Relaxed structures: ZnIn2GeO6

In ZnIn2GeO6, every Zn atom was replaced by Cu or Cd. Each began in the structure of ZnIn2GeO6, and the atoms and the lattice relaxed within its symmetry.

CuIn2GeO6 (P-6m2), spin-polarized, unstable to distortion according to a learned potential, relaxed in r2SCAN (VASP):
{"group": "P-6m2", "cell": {"a": 3.437, "c": 11.456}, "sites": [["Cu", "1f", "2/3", "1/3", 0.5], ["Ge", "1c", "1/3", "2/3", 0], ["In", "2g", 0, 0, 0.2676], ["O", "1a", 0, 0, 0], ["O", "1b", 0, 0, 0.5], ["O", "2h", "1/3", "2/3", 0.1574], ["O", "2i", "2/3", "1/3", 0.3286]]}

CuIn2GeO6 (P-6m2), spin-polarized, unstable to distortion according to a learned potential, relaxed in PBEsol (VASP):
{"group": "P-6m2", "cell": {"a": 3.431, "c": 11.482}, "sites": [["Cu", "1f", "2/3", "1/3", 0.5], ["Ge", "1c", "1/3", "2/3", 0], ["In", "2g", 0, 0, 0.2668], ["O", "1a", 0, 0, 0], ["O", "1b", 0, 0, 0.5], ["O", "2h", "1/3", "2/3", 0.1583], ["O", "2i", "2/3", "1/3", 0.3299]]}

CdIn2GeO6 (P-6m2), held on the lattice of ZnIn2GeO6, relaxed in r2SCAN (VASP):
{"group": "P-6m2", "cell": {"a": 3.402, "c": 11.964}, "sites": [["Cd", "1f", "2/3", "1/3", 0.5], ["Ge", "1c", "1/3", "2/3", 0], ["In", "2g", 0, 0, 0.2492], ["O", "1a", 0, 0, 0], ["O", "1b", 0, 0, 0.5], ["O", "2h", "1/3", "2/3", 0.1469], ["O", "2i", "2/3", "1/3", 0.3056]]}

CdIn2GeO6 (P-6m2), held on the lattice of ZnIn2GeO6, relaxed in PBEsol (VASP):
{"group": "P-6m2", "cell": {"a": 3.399, "c": 11.977}, "sites": [["Cd", "1f", "2/3", "1/3", 0.5], ["Ge", "1c", "1/3", "2/3", 0], ["In", "2g", 0, 0, 0.2486], ["O", "1a", 0, 0, 0], ["O", "1b", 0, 0, 0.5], ["O", "2h", "1/3", "2/3", 0.1478], ["O", "2i", "2/3", "1/3", 0.3069]]}
